Crystal record: TiNbCAs (R3m)

TiNbCAs was built from TiNbCN (R3m; itself made from TiN by substitution) by replacing N by As.

VASP relaxed the cell in PBEsol, with PBE PAW potentials (C, Ti_sv, As, Nb_sv), a 520 eV cutoff, Gaussian smearing of 0.1 eV. A copy was also relaxed with the machine-learned potential PET-OMat-S.

Computing times, on virtual CPUs of a shared server
Method | k-points | One run
PBEsol (VASP) | 13×13×13 | 1.7 min on 1 CPU
r2SCAN (VASP) | 13×13×13 | 2.9 min on 2 CPUs
PET-OMat-S | n/a | under 1 s on 1 CPU
One run is the wall time to compute the 4-atom cell from scratch, at fixed geometry with those k-points, plus any analysis of its bands, orbitals and charges, which differs between methods.

The formation energy's elemental references include diamond-cubic C. The plasma energy is the unscreened one, from the bands' slopes on the Fermi surface, which was sampled on a fine grid of its own, and not on the k-mesh. It is not the plasmon's energy, which is shifted by transitions between bands. Among metals that have been measured, Drude fits to optical data mostly come within 10% of such values for simple and noble metals. They are up to about 40% lower for transition metals and their compounds, and lower still for strongly correlated ones. The mean over directions is a root mean square, and can be far from the value in any one direction: here the values in the basal plane and along c differ by a factor of up to 2.0. The product ρλ of resistivity and mean free path follows from the Fermi surface alone, which was sampled on a fine grid of its own, and not on the k-mesh. It assumes one mean free path λ for all electrons, and gives neither ρ nor λ by itself. The smaller it is, the less resistivity a thin film's or wire's surfaces add. As a guide to real films it is rough: among metals that have been measured, fits to resistivity against thickness match it for some, and are larger for most, at times tenfold. The mean over directions is a harmonic one, and can be far from the value in any one direction: here the values in the basal plane and along c differ by a factor of up to 3.0.

Trigonal, R3m (No. 160, hexagonal axes), with a = 3.242 Å, c = 17.996 Å
C 3a (0, 0, 0.7478)
As 3a (0, 0, 0.2509)
Ti 3a (0, 0, 0.0222)
Nb 3a (0, 0, 0.4791)

Formation energy (eV/atom): PBEsol gives −0.772, PET-OMat-S gives −0.693
Volume per atom (Å³): PBEsol gives 13.65, PET-OMat-S gives 14.14
Drude plasma energy (mean over directions), in eV: PBEsol gives 2.78
Resistivity times mean free path, ρλ (mean over directions), in 10⁻¹⁶ Ω m²: PBEsol gives 25.6

It has no band gap in PBEsol, and the states at the Fermi level are mainly Ti d and Nb d.

At 0 K, PBEsol finds no imaginary vibration at the zone centre.